Relaxed structures: Sr2TiSnO6

In Sr2TiSnO6, every Sn atom was replaced by Ge, Zr or Pb. Each began in the structure of Sr2TiSnO6, and the atoms and the lattice relaxed within its symmetry.

Sr2TiSnO6 (C2/m), relaxed in HSE06 (our DFT code):
{"group": "C2/m", "cell": {"a": 9.702, "b": 5.608, "c": 5.634, "beta": 125.42}, "sites": [["O", "4i", 0.244, 0, 0.2967], ["O", "8j", 0.0277, 0.2444, 0.7839], ["Sn", "2d", 0, 0.5, 0.5], ["Sr", "4i", 0.2498, 0.5, 0.2465], ["Ti", "2a", 0, 0, 0]]}

Sr2TiSnO6 (C2/m), relaxed in PBEsol (our DFT code):
{"group": "C2/m", "cell": {"a": 9.693, "b": 5.603, "c": 5.641, "beta": 125.45}, "sites": [["O", "4i", 0.2435, 0, 0.304], ["O", "8j", 0.0322, 0.2443, 0.7889], ["Sn", "2d", 0, 0.5, 0.5], ["Sr", "4i", 0.2496, 0.5, 0.245], ["Ti", "2a", 0, 0, 0]]}

Sr2TiSnO6 (C2/m), relaxed in SOGGA (VASP):
{"group": "C2/m", "cell": {"a": 9.692, "b": 5.601, "c": 5.639, "beta": 125.46}, "sites": [["O", "4i", 0.2435, 0, 0.3022], ["O", "8j", 0.0312, 0.2442, 0.7879], ["Sn", "2d", 0, 0.5, 0.5], ["Sr", "4i", 0.2496, 0.5, 0.2454], ["Ti", "2a", 0, 0, 0]]}

Sr2TiSnO6 (C2/m), relaxed in HISS (our DFT code):
{"group": "C2/m", "cell": {"a": 9.657, "b": 5.58, "c": 5.604, "beta": 125.42}, "sites": [["O", "4i", 0.2443, 0, 0.2933], ["O", "8j", 0.0255, 0.2447, 0.7813], ["Sn", "2d", 0, 0.5, 0.5], ["Sr", "4i", 0.2498, 0.5, 0.2472], ["Ti", "2a", 0, 0, 0]]}

Sr2TiGeO6 (Fm-3m), relaxed in HSE06 (our DFT code):
{"group": "Fm-3m", "cell": {"a": 7.685}, "sites": [["Ge", "4b", 0, 0, 0.5], ["O", "24e", 0, 0, 0.2535], ["Sr", "8c", 0.25, 0.25, 0.25], ["Ti", "4a", 0, 0, 0]]}

Sr2TiGeO6 (Fm-3m), relaxed in SOGGA (VASP):
{"group": "Fm-3m", "cell": {"a": 7.682}, "sites": [["Ge", "4b", 0, 0, 0.5], ["O", "24e", 0, 0, 0.2534], ["Sr", "8c", 0.25, 0.25, 0.25], ["Ti", "4a", 0, 0, 0]]}

Sr2TiGeO6 (started in Fm-3m), relaxed in HISS (our DFT code):
{"group": "C2/m", "cell": {"a": 9.365, "b": 5.407, "c": 5.407, "beta": 125.26}, "sites": [["Ge", "2d", 0, 0.5, 0.5], ["O", "4i", 0.2463, 0.5, 0.7454], ["O", "8j", 0.0005, 0.2537, 0.7467], ["Sr", "4i", 0.25, 0, 0.75], ["Ti", "2a", 0, 0, 0]]}

Sr2TiZrO6 (C2/m), relaxed in HSE06 (our DFT code):
{"group": "C2/m", "cell": {"a": 9.776, "b": 5.657, "c": 5.68, "beta": 125.37}, "sites": [["O", "4i", 0.2423, 0, 0.2996], ["O", "8j", 0.0302, 0.2431, 0.7882], ["Sr", "4i", 0.2493, 0.5, 0.245], ["Ti", "2a", 0, 0, 0], ["Zr", "2d", 0, 0.5, 0.5]]}

Sr2TiZrO6 (C2/m), relaxed in SOGGA (VASP):
{"group": "C2/m", "cell": {"a": 9.746, "b": 5.639, "c": 5.674, "beta": 125.41}, "sites": [["O", "4i", 0.2423, 0, 0.3046], ["O", "8j", 0.0332, 0.2434, 0.7911], ["Sr", "4i", 0.2492, 0.5, 0.2439], ["Ti", "2a", 0, 0, 0], ["Zr", "2d", 0, 0.5, 0.5]]}

Sr2TiZrO6 (C2/m), relaxed in HISS (our DFT code):
{"group": "C2/m", "cell": {"a": 9.745, "b": 5.637, "c": 5.662, "beta": 125.38}, "sites": [["O", "4i", 0.2421, 0, 0.298], ["O", "8j", 0.0295, 0.2429, 0.7876], ["Sr", "4i", 0.2493, 0.5, 0.2454], ["Ti", "2a", 0, 0, 0], ["Zr", "2d", 0, 0.5, 0.5]]}

Sr2TiPbO6 (C2/m), relaxed in PBEsol (our DFT code):
{"group": "C2/m", "cell": {"a": 9.829, "b": 5.695, "c": 5.755, "beta": 125.25}, "sites": [["O", "4i", 0.2365, 0, 0.317], ["O", "8j", 0.045, 0.2396, 0.8088], ["Pb", "2d", 0, 0.5, 0.5], ["Sr", "4i", 0.2484, 0.5, 0.2384], ["Ti", "2a", 0, 0, 0]]}

Sr2TiPbO6 (C2/m), relaxed in r2SCAN (our DFT code):
{"group": "C2/m", "cell": {"a": 9.869, "b": 5.714, "c": 5.769, "beta": 125.33}, "sites": [["O", "4i", 0.2375, 0, 0.3125], ["O", "8j", 0.0413, 0.2399, 0.8043], ["Pb", "2d", 0, 0.5, 0.5], ["Sr", "4i", 0.2487, 0.5, 0.2406], ["Ti", "2a", 0, 0, 0]]}

Sr2TiPbO6 (C2/m), relaxed in SOGGA (VASP):
{"group": "C2/m", "cell": {"a": 9.824, "b": 5.69, "c": 5.753, "beta": 125.29}, "sites": [["O", "4i", 0.2368, 0, 0.3155], ["O", "8j", 0.0438, 0.2397, 0.8075], ["Pb", "2d", 0, 0.5, 0.5], ["Sr", "4i", 0.2485, 0.5, 0.2391], ["Ti", "2a", 0, 0, 0]]}

Sr2TiPbO6 (C2/m), relaxed in HISS (our DFT code):
{"group": "C2/m", "cell": {"a": 9.785, "b": 5.665, "c": 5.708, "beta": 125.35}, "sites": [["O", "4i", 0.2388, 0, 0.3084], ["O", "8j", 0.0378, 0.2404, 0.7996], ["Pb", "2d", 0, 0.5, 0.5], ["Sr", "4i", 0.249, 0.5, 0.242], ["Ti", "2a", 0, 0, 0]]}

Sr2TiGeO6 (C2/m), held on the lattice of Sr2TiSnO6, relaxed in HSE06 (our DFT code):
{"group": "C2/m", "cell": {"a": 9.702, "b": 5.608, "c": 5.634, "beta": 125.42}, "sites": [["Ge", "2d", 0, 0.5, 0.5], ["O", "4i", 0.2467, 0.5, 0.7467], ["O", "8j", 0, 0.2531, 0.2532], ["Sr", "4i", 0.2499, 0, 0.7498], ["Ti", "2a", 0, 0, 0]]}

Sr2TiGeO6 (C2/m), held on the lattice of Sr2TiSnO6, relaxed in PBEsol (our DFT code):
{"group": "C2/m", "cell": {"a": 9.693, "b": 5.603, "c": 5.641, "beta": 125.45}, "sites": [["Ge", "2d", 0, 0.5, 0.5], ["O", "4i", 0.247, 0.5, 0.746], ["O", "8j", 0.0005, 0.2529, 0.7475], ["Sr", "4i", 0.2498, 0, 0.7497], ["Ti", "2a", 0, 0, 0]]}

Sr2TiGeO6 (C2/m), held on the lattice of Sr2TiSnO6, relaxed in r2SCAN (our DFT code):
{"group": "C2/m", "cell": {"a": 9.726, "b": 5.62, "c": 5.651, "beta": 125.44}, "sites": [["Ge", "2d", 0, 0.5, 0.5], ["O", "4i", 0.2462, 0.5, 0.7463], ["O", "8j", 0, 0.2536, 0.2537], ["Sr", "4i", 0.2498, 0, 0.7498], ["Ti", "2a", 0, 0, 0]]}

Sr2TiGeO6 (C2/m), held on the lattice of Sr2TiSnO6, relaxed in SOGGA (VASP):
{"group": "C2/m", "cell": {"a": 9.692, "b": 5.601, "c": 5.639, "beta": 125.46}, "sites": [["Ge", "2d", 0, 0.5, 0.5], ["O", "4i", 0.2468, 0.5, 0.7468], ["O", "8j", 0, 0.253, 0.2531], ["Sr", "4i", 0.2498, 0, 0.7497], ["Ti", "2a", 0, 0, 0]]}

Sr2TiGeO6 (C2/m), held on the lattice of Sr2TiSnO6, relaxed in HISS (our DFT code):
{"group": "C2/m", "cell": {"a": 9.656, "b": 5.58, "c": 5.604, "beta": 125.41}, "sites": [["Ge", "2d", 0, 0.5, 0.5], ["O", "4i", 0.2464, 0.5, 0.7464], ["O", "8j", 0, 0.2535, 0.2535], ["Sr", "4i", 0.2498, 0, 0.7498], ["Ti", "2a", 0, 0, 0]]}
